InBiOF5 (C2/m)

InBiOF5 was derived from InSbOF5 (C2/m; itself made from Sn2OF5 by substitution) by replacing Sb by Bi.

How was it computed?
We optimised the atoms and lattice with plane-wave PBEsol in VASP, keeping the symmetry. For comparison we relaxed it with the machine-learned potential SevenNet-0.

Computing times, on virtual CPUs of a shared server
Method | k-points | One run
PBEsol (VASP) | 4×4×3 | 6 min on 4 CPUs
r2SCAN (VASP) | 4×4×3 | 5.8 min on 16 CPUs
SevenNet-0 | n/a | under 1 s on 1 CPU
One run is the wall time to compute the 16-atom cell from scratch, at fixed geometry with those k-points, plus any analysis of its bands, orbitals and charges, which differs between methods.

A machine-learned potential finds that this structure, once disturbed, distorts and gains at least 29 meV per atom.

What does the calculation predict?
Property | PBEsol | SevenNet-0
Formation energy (eV/atom) | −2.044 | −2.009
Volume per atom (Å³) | 14.63 | 15.48

It has no band gap in PBEsol. Local-orbital PBE in the program CP2K has no result, as its relaxation didn't settle in 14 steps.

What is known of its stability?
At 0 K, SevenNet-0 finds it unstable, with imaginary vibration at the zone centre (down to 78i cm⁻¹).

Where are the atoms?
The crystal is monoclinic, C2/m (No. 12), with a = 9.261 Å, b = 6.807 Å, c = 8.152 Å, β = 114.4°. Its sites are O 4h (0, 0.190, 1/2); F 4i (0.762, 0, 0.115), 4i (0.265, 0, 0.476), 4i (0.428, 0, 0.218), 8j (0.094, 0.224, 0.164); In 2b (0, 1/2, 0), 2d (0, 1/2, 1/2); Bi 4i (0.014, 0, 0.294). Bi has 4 F at 2.16 to 2.19 and 2 O at 2.17 Å.